Relaxed structures: Cd4ZnS5

In Cd4ZnS5, a fraction x of the S atoms was replaced by Se. Every composition used one cell of 10 atoms with 5 of these sites, and the atoms and the lattice relaxed.

Cd4ZnS5 (Cm), relaxed in PW91 (SIESTA):
{"group": "Cm", "cell": {"a": 13.724, "b": 4.126, "c": 10.146, "beta": 119.27}, "sites": [["Cd", "2a", 0.0048, 0, 0.0035], ["Cd", "2a", 0.0954, 0.5, 0.3963], ["Cd", "2a", 0.2027, 0, 0.8101], ["Cd", "2a", 0.3955, 0, 0.5886], ["S", "2a", 0.1128, 0.5, 0.1548], ["S", "2a", 0.1971, 0, 0.5532], ["S", "2a", 0.3055, 0.5, 0.9677], ["S", "2a", 0.3885, 0, 0.3304], ["S", "2a", 0.4975, 0.5, 0.7461], ["Zn", "2a", 0.3003, 0.5, 0.1993]]}

Cd4ZnSeS4 (Cm), relaxed in PW91 (SIESTA):
{"group": "Cm", "cell": {"a": 13.831, "b": 4.165, "c": 10.255, "beta": 119.39}, "sites": [["Cd", "2a", 0.0967, 0.5, 0.4095], ["Cd", "2a", 0.2953, 0.5, 0.18], ["Cd", "2a", 0.4111, 0, 0.6153], ["Cd", "2a", 0.4965, 0.5, 0.9986], ["S", "2a", 0.0005, 0, 0.2518], ["S", "2a", 0.1144, 0.5, 0.6717], ["S", "2a", 0.1928, 0, 0.027], ["S", "2a", 0.3897, 0, 0.8509], ["Se", "2a", 0.3018, 0.5, 0.4453], ["Zn", "2a", 0.2013, 0, 0.7998]]}

Cd4ZnSe3S2 (Cm), relaxed in PW91 (SIESTA):
{"group": "Cm", "cell": {"a": 14.168, "b": 4.237, "c": 10.453, "beta": 119.75}, "sites": [["Cd", "2a", 0.1007, 0.5, 0.41], ["Cd", "2a", 0.3032, 0.5, 0.19], ["Cd", "2a", 0.4113, 0, 0.6074], ["Cd", "2a", 0.4959, 0.5, 0.009], ["S", "2a", 0.0045, 0, 0.2603], ["S", "2a", 0.1102, 0.5, 0.6637], ["Se", "2a", 0.1929, 0, 0.0289], ["Se", "2a", 0.3022, 0.5, 0.4459], ["Se", "2a", 0.3869, 0, 0.8468], ["Zn", "2a", 0.1921, 0, 0.7881]]}

Cd4ZnSe4S (Cm), relaxed in PW91 (SIESTA):
{"group": "Cm", "cell": {"a": 14.271, "b": 4.277, "c": 10.548, "beta": 119.56}, "sites": [["Cd", "2a", 0.107, 0.5, 0.4213], ["Cd", "2a", 0.296, 0.5, 0.1888], ["Cd", "2a", 0.4126, 0, 0.6053], ["Cd", "2a", 0.4933, 0.5, 0.9982], ["S", "2a", 0.1122, 0.5, 0.6695], ["Se", "2a", 0.0038, 0, 0.2589], ["Se", "2a", 0.1916, 0, 0.0276], ["Se", "2a", 0.3046, 0.5, 0.4488], ["Se", "2a", 0.3853, 0, 0.8412], ["Zn", "2a", 0.1936, 0, 0.7904]]}

Cd4ZnSe5 (Cm), relaxed in PW91 (SIESTA):
{"group": "Cm", "cell": {"a": 14.38, "b": 4.331, "c": 10.626, "beta": 119.38}, "sites": [["Cd", "2a", 0.1042, 0.5, 0.4106], ["Cd", "2a", 0.2976, 0.5, 0.1905], ["Cd", "2a", 0.4041, 0, 0.603], ["Cd", "2a", 0.4954, 0.5, 0.9968], ["Se", "2a", 0.0025, 0, 0.2539], ["Se", "2a", 0.1106, 0.5, 0.6681], ["Se", "2a", 0.195, 0, 0.034], ["Se", "2a", 0.3027, 0.5, 0.447], ["Se", "2a", 0.3884, 0, 0.8456], ["Zn", "2a", 0.1995, 0, 0.8005]]}
